Computed properties of Ru3Ag2Mn7 (P3m1)

Ru3Ag2Mn7 was modelled from Ru3Rh2Co7 (P3m1; itself made from Co by substitution) by replacing Rh by Al, then replacing Al by Ag, then replacing Co by Mn.

We optimised the atoms and lattice with plane-wave PBEsol in VASP, keeping the symmetry. For comparison we relaxed it with the machine-learned potential SevenNet-0.

Computing times, on virtual CPUs of a shared Intel Xeon server
Method | k-points | One run
PBEsol (VASP) | 14×14×1 | not given
r2SCAN (Quantum ESPRESSO) | 14×14×1 | 8.6 min on 16 CPUs
SevenNet-0 | n/a | under 1 s on 1 CPU
PBEsol+DMFT (w2dynamics) | 14×14×2 | not given
One run is the wall time to compute the 12-atom cell from scratch, at fixed geometry with those k-points, plus any analysis of its bands, orbitals and charges, which differs between methods. DMFT's k-points and times are for primitive cells, which can have fewer atoms, and one run covers its bands and all the iterations of its loop.

The formation energy's elemental references include antiferromagnetic fcc Mn. The density of states is a broadened average over interpolated bands, and can be 20% or more from the value at the Fermi level itself. The spins were started parallel, and another order may lie lower.

The crystal is trigonal (P3m1). Its primitive cell in extended XYZ format, in Å:
12
Lattice="2.6043 0 0 -1.3022 2.2554 0 0 0 25.0682" pbc="T T T"
Mn 1.302 0.752 3.251
Mn 1.302 0.752 7.233
Mn 1.302 0.752 11.887
Mn 0 1.504 13.656
Mn 1.302 0.752 15.647
Mn 0 1.504 21.894
Mn 1.302 0.752 23.668
Ru 0 1.504 5.242
Ru 0 1.504 17.629
Ru 1.302 0.752 19.819
Ag 0 1.504 0.929
Ag 0 1.504 9.555

Property | PBEsol | SevenNet-0
Formation energy (eV/atom) | 0.217 | 0.240
Spin moment per atom (μB) | 0.10 | n/a
Volume per atom (Å³) | 12.27 | 12.95
Density of states within 0.4 eV of E_F (states/eV per atom) | 1.18 | n/a

It has no band gap in PBEsol, and the states at the Fermi level are mainly Mn d. rMS-RPBEl in the program VASP has no result, as it failed a test of convergence. Dynamical mean-field theory (PBEsol+DMFT in w2dynamics; U = 6 eV and J = 0.76 eV on Mn d; U = 4.7 eV and J = 0.62 eV on Ru d) describes the paramagnet at 600 K. Such results depend on U and J. The paramagnet is a metal whose carriers scatter strongly off the large moments of Mn, so no mass enhancement is given. It has unscreened d moments of up to 2.1 μB.

At 0 K, SevenNet-0 finds a vibration that is very soft or unstable. In PBEsol it is unstable against its elements.